MgZr2Ta (Cmmm)

This crystal was modelled from MgSc2Ta (Cmmm) by replacing Sc by Zr.

Structure relaxed by r2SCAN in a DFT program. Relaxed separately: PBEsol.

Computing times, on virtual CPUs of a shared AMD EPYC server
Method | k-points | One run
r2SCAN | 13×13×4 | 45 s on 1 CPU
PBEsol | 13×13×4 | 25 s on 1 CPU
r2SCAN+SOC | 13×13×4 | 63 s on 2 CPUs
HSE12s | 11×11×3 | 45 s on 2 CPUs
One run is the wall time to compute the 4-atom cell from scratch, at fixed geometry with those k-points, plus any analysis of its bands, orbitals and charges, which differs between methods.

The plasma energy is the unscreened one, from the bands' slopes on the Fermi surface, which was sampled on a fine grid of its own, and not on the k-mesh. It is not the plasmon's energy, which is shifted by transitions between bands. Among metals that have been measured, Drude fits to optical data mostly come within 10% of such values for simple and noble metals. They are up to about 40% lower for transition metals and their compounds, and lower still for strongly correlated ones. The mean over directions is a root mean square. Spin-orbit coupling can matter with Ta: in tests on metals with 5d elements, it lowered the plasma energy by 5% typically and 17% at most. The product ρλ of resistivity and mean free path follows from the Fermi surface alone, which was sampled on a fine grid of its own, and not on the k-mesh. It assumes one mean free path λ for all electrons, and gives neither ρ nor λ by itself. The smaller it is, the less resistivity a thin film's or wire's surfaces add. As a guide to real films it is rough: among metals that have been measured, fits to resistivity against thickness match it for some, and are larger for most, at times tenfold. The mean over directions is a harmonic one. Spin-orbit coupling can matter with Ta: in tests on W and Pt, it raised ρλ by 10 to 25%.

Orthorhombic, Cmmm (No. 65), with a = 3.778 Å, b = 4.659 Å, c = 9.823 Å
Mg 2b (0, 1/2, 0)
Zr 4k (0, 0, 0.272)
Ta 2c (0, 1/2, 1/2)

Property | r2SCAN | PBEsol
Formation energy (eV/atom) | 0.071 | 0.060
Volume per atom (Å³) | 21.62 | 20.80
Drude plasma energy (mean over directions), in eV | 4.01 | 4.12
Resistivity times mean free path, ρλ (mean over directions), in 10⁻¹⁶ Ω m² | 14.1 | 12.8

It has no band gap in r2SCAN, and the states at the Fermi level are mainly Zr d and Ta d. The hybrid HSE06 in a DFT program has no result, as it relaxes the crystal to another structure.

At 0 K, PBEsol finds no imaginary vibration at the zone centre. The hybrid HSE12s in a DFT program relaxes the crystal into a higher symmetry, or very nearly so. In r2SCAN it is unstable against its elements.